Relaxed structures: In5As2Sb3

In In5As2Sb3, every In atom was replaced by Al or Ga. Each began in the structure of In5As2Sb3, and the atoms and the lattice relaxed within its symmetry.

In5As2Sb3 (R-3m), relaxed in HSE12:
{"group": "R-3m", "cell": {"a": 4.103, "c": 52.991}, "sites": [["As", "6c", 0, 0, 0.3991], ["In", "3b", 0, 0, 0.5], ["In", "6c", 0, 0, 0.0949], ["In", "6c", 0, 0, 0.2977], ["Sb", "3a", 0, 0, 0], ["Sb", "6c", 0, 0, 0.2014]]}

In5As2Sb3 (R-3m), relaxed in HSE06:
{"group": "R-3m", "cell": {"a": 4.109, "c": 53.187}, "sites": [["As", "6c", 0, 0, 0.3991], ["In", "3b", 0, 0, 0.5], ["In", "6c", 0, 0, 0.0948], ["In", "6c", 0, 0, 0.2976], ["Sb", "3a", 0, 0, 0], ["Sb", "6c", 0, 0, 0.2015]]}

Al5As2Sb3 (R-3m), relaxed in HSE12:
{"group": "R-3m", "cell": {"a": 3.819, "c": 49.865}, "sites": [["Al", "3b", 0, 0, 0.5], ["Al", "6c", 0, 0, 0.0939], ["Al", "6c", 0, 0, 0.2975], ["As", "6c", 0, 0, 0.3989], ["Sb", "3a", 0, 0, 0], ["Sb", "6c", 0, 0, 0.2017]]}

Al5As2Sb3 (R-3m), relaxed in HSE06:
{"group": "R-3m", "cell": {"a": 3.826, "c": 49.939}, "sites": [["Al", "3b", 0, 0, 0.5], ["Al", "6c", 0, 0, 0.094], ["Al", "6c", 0, 0, 0.2973], ["As", "6c", 0, 0, 0.3989], ["Sb", "3a", 0, 0, 0], ["Sb", "6c", 0, 0, 0.2017]]}

Ga5As2Sb3 (R-3m), relaxed in PBEsol:
{"group": "R-3m", "cell": {"a": 3.856, "c": 49.674}, "sites": [["As", "6c", 0, 0, 0.3989], ["Ga", "3b", 0, 0, 0.5], ["Ga", "6c", 0, 0, 0.0941], ["Ga", "6c", 0, 0, 0.2969], ["Sb", "3a", 0, 0, 0], ["Sb", "6c", 0, 0, 0.2014]]}

Ga5As2Sb3 (R-3m), relaxed in HSE12:
{"group": "R-3m", "cell": {"a": 3.845, "c": 50.641}, "sites": [["As", "6c", 0, 0, 0.3988], ["Ga", "3b", 0, 0, 0.5], ["Ga", "6c", 0, 0, 0.0932], ["Ga", "6c", 0, 0, 0.2971], ["Sb", "3a", 0, 0, 0], ["Sb", "6c", 0, 0, 0.2011]]}

Ga5As2Sb3 (R-3m), relaxed in HSE06:
{"group": "R-3m", "cell": {"a": 3.854, "c": 50.682}, "sites": [["As", "6c", 0, 0, 0.3988], ["Ga", "3b", 0, 0, 0.5], ["Ga", "6c", 0, 0, 0.0934], ["Ga", "6c", 0, 0, 0.2969], ["Sb", "3a", 0, 0, 0], ["Sb", "6c", 0, 0, 0.2011]]}

Ga5As2Sb3 (R-3m), held on the lattice of In5As2Sb3, relaxed in PBEsol:
{"group": "R-3m", "cell": {"a": 4.093, "c": 52.685}, "sites": [["As", "6c", 0, 0, 0.3987], ["Ga", "3b", 0, 0, 0.5], ["Ga", "6c", 0, 0, 0.0917], ["Ga", "6c", 0, 0, 0.2973], ["Sb", "3a", 0, 0, 0], ["Sb", "6c", 0, 0, 0.1999]]}

Ga5As2Sb3 (R-3m), held on the lattice of In5As2Sb3, relaxed in r2SCAN (doubtful: this method may have relaxed the cell to another structure than the given one):
{"group": "R-3m", "cell": {"a": 4.143, "c": 52.627}, "sites": [["As", "6c", 0, 0, 0.4068], ["Ga", "3b", 0, 0, 0.5], ["Ga", "6c", 0, 0, 0.0902], ["Ga", "6c", 0, 0, 0.3035], ["Sb", "3a", 0, 0, 0], ["Sb", "6c", 0, 0, 0.1959]]}

Ga5As2Sb3 (R-3m), held on the lattice of In5As2Sb3, relaxed in HSE12 (doubtful: this method may have relaxed the cell to another structure than the given one):
{"group": "R-3m", "cell": {"a": 4.104, "c": 52.987}, "sites": [["As", "6c", 0, 0, 0.4078], ["Ga", "3b", 0, 0, 0.5], ["Ga", "6c", 0, 0, 0.0906], ["Ga", "6c", 0, 0, 0.3035], ["Sb", "3a", 0, 0, 0], ["Sb", "6c", 0, 0, 0.1957]]}

Ga5As2Sb3 (R-3m), held on the lattice of In5As2Sb3, relaxed in HSE06 (doubtful: this method may have relaxed the cell to another structure than the given one):
{"group": "R-3m", "cell": {"a": 4.11, "c": 53.179}, "sites": [["As", "6c", 0, 0, 0.4074], ["Ga", "3b", 0, 0, 0.5], ["Ga", "6c", 0, 0, 0.0911], ["Ga", "6c", 0, 0, 0.3016], ["Sb", "3a", 0, 0, 0], ["Sb", "6c", 0, 0, 0.1958]]}
